Crystal record: AgPd2CoSn2 (P-3m1)

AgPd2CoSn2 was derived from AgPd2AuSn2 (P-3m1; itself made from Pd3AuSn2 by substitution) by replacing Au by Co.

Method
We optimised the atoms and lattice with plane-wave PBEsol in VASP, keeping the symmetry. For comparison we relaxed it with the machine-learned potential PET-OMat-S.

Computing times, on virtual CPUs of a shared server
Method | k-points | Work | Runs | Total CPU time
PBEsol (VASP) | 9×9×7 | 6 cells of 6 atoms, relaxed | 47 | 1.7 h
PET-OMat-S | n/a | 6 cells of 6 atoms, relaxed, some with phonons and elastic constants | 125 | 0.8 min
This crystal was computed as one of a series. A total includes any relaxation, mostly from another method's geometry, and further runs for band edges, spin states, other properties or references, whose cells and meshes can differ.

The density of states is a broadened average over interpolated bands, and can be 20% or more from the value at the Fermi level itself. The spins were started parallel, and another order may lie lower.

Properties
Property | PBEsol | PET-OMat-S
Formation energy (eV/atom) | −0.218 | −0.185
Spin moment per atom (μB) | 0.15 | n/a
Volume per atom (Å³) | 16.16 | 17.01
Bulk modulus (GPa) | n/a | 115
Density of states at E_F (states/eV per atom) | 0.57 | n/a

It has no band gap in PBEsol.

Stability
At 0 K, PET-OMat-S finds no imaginary vibration in a supercell of 48 atoms.

Structure
The crystal is trigonal (P-3m1). Its primitive cell in extended XYZ format, in Å:
6
Lattice="4.4672 0 0 -2.2336 3.8687 0 0 0 5.612" pbc="T T T"
Pd 0 2.579 4.429
Pd 2.234 1.29 1.183
Ag 0 0 0
Sn 0 2.579 1.708
Sn 2.234 1.29 3.904
Co 0 0 2.806